Tetragonal NiGa2Se4 from first principles

This crystal was modelled from MnGa2Se4 (I-42m) by replacing Mn by Ni.

How was it computed?
We optimised the atoms and lattice with plane-wave PBE in VASP, keeping the symmetry. For comparison we relaxed it with the machine-learned potential PET-OMat-S.

Computing times, on virtual CPUs of a shared server
Method | k-points | One run
PBE (VASP) | 9×9×9 | 3.2 min on 6 CPUs
PET-OMat-S | n/a | under 1 s on 1 CPU
One run is the wall time to compute the 7-atom cell from scratch, at fixed geometry with those k-points, plus any analysis of its bands, orbitals and charges, which differs between methods.

The density of states is a broadened average over interpolated bands, and can be 20% or more from the value at the Fermi level itself. The spins were started parallel, and another order may lie lower.

Where are the atoms?
The crystal is tetragonal (I-42m). Its primitive cell in fractional coordinates:
a, b, c = 6.912, 6.912, 6.912 Å; α, β, γ = 133.63°, 133.63°, 67.67°
Ni 0.5 0.5 0
Ga 0.75 0.25 0.5
Ga 0.25 0.75 0.5
Se 0.3619 0.3619 0.4904
Se 0.8716 0.8716 0.5096
Se 0.1284 0.6381 0
Se 0.6381 0.1284 0

What is known of its stability?
At 0 K, PET-OMat-S finds no imaginary vibration in a supercell of 56 atoms.

What does the calculation predict?
Property | PBE | PET-OMat-S
Formation energy (eV/atom) | −0.417 | −0.408
Spin moment per atom (μB) | 0.27 | n/a
Volume per atom (Å³) | 24.29 | 24.19
Bulk modulus (GPa) | n/a | 31
Density of states at E_F (states/eV per atom) | 0.62 | n/a

It has no band gap in PBE, and the states at the Fermi level are mainly Ni d and Se p.